Relaxed structures: Nb4N5

In Nb4N5, a fraction x of the Nb atoms was replaced by V. Every composition used one cell of 9 atoms with 4 of these sites, and the atoms and the lattice relaxed.

Nb4N5 (I4/m), relaxed in r2SCAN (VASP):
{"group": "I4/m", "cell": {"a": 6.883, "c": 4.277}, "sites": [["N", "2a", 0, 0, 0], ["N", "8h", 0.0929, 0.3081, 0.5], ["Nb", "8h", 0.1049, 0.2833, 0]]}

Nb3VN5 (Cm), relaxed in PBEsol (VASP):
{"group": "Cm", "cell": {"a": 9.503, "b": 4.202, "c": 6.717, "beta": 134.86}, "sites": [["N", "2a", 0.0953, 0.5, 0.7806], ["N", "2a", 0.1971, 0, 0.6044], ["N", "2a", 0.2967, 0.5, 0.3964], ["N", "2a", 0.4098, 0, 0.2199], ["N", "2a", 0.4954, 0.5, 0.9927], ["Nb", "2a", 0.1026, 0, 0.8063], ["Nb", "2a", 0.2821, 0, 0.3912], ["Nb", "2a", 0.3931, 0.5, 0.1806], ["V", "2a", 0.228, 0.5, 0.6279]]}

Nb2V2N5 (Cm), relaxed in PBEsol (VASP):
{"group": "Cm", "cell": {"a": 9.336, "b": 4.136, "c": 6.593, "beta": 134.69}, "sites": [["N", "2a", 0.0962, 0.5, 0.7849], ["N", "2a", 0.1927, 0, 0.6057], ["N", "2a", 0.3036, 0.5, 0.4043], ["N", "2a", 0.4045, 0, 0.2062], ["N", "2a", 0.499, 0.5, 0.9908], ["Nb", "2a", 0.2946, 0, 0.4036], ["Nb", "2a", 0.3893, 0.5, 0.1738], ["V", "2a", 0.0933, 0, 0.8081], ["V", "2a", 0.2268, 0.5, 0.6227]]}

NbV3N5 (Cm), relaxed in PBEsol (VASP):
{"group": "Cm", "cell": {"a": 9.149, "b": 4.06, "c": 6.471, "beta": 134.84}, "sites": [["N", "2a", 0.1019, 0.5, 0.4008], ["N", "2a", 0.1845, 0, 0.7741], ["N", "2a", 0.3116, 0.5, 0.2147], ["N", "2a", 0.4067, 0, 0.6101], ["N", "2a", 0.4939, 0.5, 0.9981], ["Nb", "2a", 0.2949, 0, 0.1859], ["V", "2a", 0.1056, 0, 0.3887], ["V", "2a", 0.2088, 0.5, 0.8068], ["V", "2a", 0.3921, 0.5, 0.6207]]}

V4N5 (I4/m), relaxed in PBEsol (VASP):
{"group": "I4/m", "cell": {"a": 6.341, "c": 3.962}, "sites": [["N", "2a", 0, 0, 0], ["N", "8h", 0.0948, 0.3045, 0.5], ["V", "8h", 0.1046, 0.2848, 0]]}
